Crystal record: HfTiS2Se2 (Cm)

The starting structure is that of HfS2 (P-3m1), with 1/2 of the Hf replaced by Ti and 1/2 of the S replaced by Se in one ordered arrangement.

We optimised the atoms and lattice with plane-wave PBE+D3(BJ) in VASP, keeping the symmetry. For comparison we relaxed it with r2SCAN+rVV10 (VASP).

Computing times, on virtual CPUs of a shared server
Method | k-points | One run
PBE+D3(BJ) (VASP) | 11×7×11 | 2.5 min on 2 CPUs
r2SCAN+rVV10 (VASP) | 11×7×11 | 3.1 min on 16 CPUs
One run is the wall time to compute the 6-atom cell from scratch, at fixed geometry with those k-points, plus any analysis of its bands, orbitals and charges, which differs between methods.

The density of states is a broadened average over interpolated bands, and can be 20% or more from the value at the Fermi level itself. The orbitals' densities at the program's own Fermi level add up to more than the PBE+D3(BJ) density of states. Two such values in three are over 10% too low, and some by half. The formation energy's elemental references include the S8 molecule.

The crystal is monoclinic (Cm). Its primitive cell in POSCAR format:
HfTiS2Se2
1.0
0 3.5454 0
-2.8661 0 5.431
3.7646 -1.7727 5.3836
S Ti Se Hf
2 1 2 1
Direct
0.6197 0.0375 0.2393
0.8772 0.4458 0.7545
0.0012 0.0047 0.0024
0.1376 0.5445 0.2751
0.3651 0.973 0.7303
0.4992 0.4946 0.9984

Method | Band gap (eV) | Formation energy (eV/atom) | Volume per atom (Å³) | Density of states at E_F (states/eV per atom)
PBE+D3(BJ) | 0.00 | −1.374 | 21.20 | 0.11
r2SCAN+rVV10 | 0.30 | −1.565 | 22.31 | n/a

It has no band gap in PBE+D3(BJ), and the states at the Fermi level are mainly Ti d and Se p.